Relaxed structures: W2Mo2SeS7

One point defect at a time was put into W2Mo2SeS7: S vacancy (site 1 of 7); S vacancy (site 4 of 7). The perfect cell has 24 atoms. Its lattice was held, and the atoms relaxed.

W2Mo2SeS7 (Cm), relaxed in PBE+D3(BJ) (GPAW):
{"group": "Cm", "cell": {"a": 24.988, "b": 3.166, "c": 5.481, "beta": 102.66}, "sites": [["Mo", "2a", 0.4992, 0.5, 0.6659], ["Mo", "2a", 0.4993, 0, 0.1656], ["S", "2a", 0.0631, 0, 0.3969], ["S", "2a", 0.0633, 0.5, 0.8956], ["S", "2a", 0.1876, 0, 0.8544], ["S", "2a", 0.3157, 0.5, 0.482], ["S", "2a", 0.3168, 0, 0.984], ["S", "2a", 0.4351, 0, 0.7685], ["S", "2a", 0.4352, 0.5, 0.2684], ["Se", "2a", 0.1808, 0.5, 0.3476], ["W", "2a", 0.252, 0.5, 0.0831], ["W", "2a", 0.2521, 0, 0.5879]]}

A neutral S vacancy (site 1 of 7) in W2Mo2SeS7 (Cm), 24-atom cell, relaxed in PBE+D3(BJ) (GPAW):
23
Lattice="3.1664 -5.4813 -0.0006 -3.1664 -5.4813 -0.0006 1.5832 2.7392 -12.19" pbc="T T T"
S 1.583 -6.396 -10.653
S 0.002 -3.666 -10.648
S 3.164 -3.666 -10.648
S 1.583 -0.917 -10.649
Se -0.005 -7.301 -7.777
Se 0.005 -1.82 -7.777
S -1.583 -4.572 -7.609
W 1.583 -6.313 -6.046
W 0.05 -3.695 -6.044
W 3.117 -3.695 -6.044
W 1.583 -0.899 -6.047
S 0.031 -7.322 -4.516
S -1.583 -4.526 -4.489
S -0.03 -1.841 -4.515
S 1.583 -4.558 -4.436
S 0 -9.142 -1.58
S -1.584 -6.399 -1.583
S 1.584 -6.399 -1.582
S 0 -3.659 -1.578
Mo 0 -7.312 -0.023
Mo -1.583 -4.573 -0.017
Mo 1.583 -4.573 -0.018
Mo 0 -1.831 -0.019

A neutral S vacancy (site 4 of 7) in W2Mo2SeS7 (Cm), 24-atom cell, relaxed in PBE+D3(BJ) (GPAW):
23
Lattice="3.1664 -5.4813 -0.0006 -3.1664 -5.4813 -0.0006 1.5832 2.7392 -12.19" pbc="T T T"
S 1.583 -6.394 -10.661
S -0.001 -3.659 -10.656
S 3.168 -3.66 -10.658
S 1.583 -0.912 -10.662
Se 0 -7.311 -7.802
Se 0 -1.797 -7.751
S -1.613 -4.584 -7.587
S 1.614 -4.584 -7.587
W 1.533 -6.409 -6.038
W 0 -3.668 -6.034
W 3.167 -3.613 -6.038
W 1.634 -0.927 -6.037
S -1.577 -4.563 -4.467
S 1.577 -4.563 -4.467
S 0 -1.835 -4.494
S 0 -9.133 -1.59
S -1.58 -6.396 -1.592
S 1.58 -6.397 -1.592
S 0 -3.655 -1.591
Mo 0 -7.308 -0.028
Mo -1.583 -4.569 -0.029
Mo 1.583 -4.569 -0.029
Mo 0 -1.826 -0.032
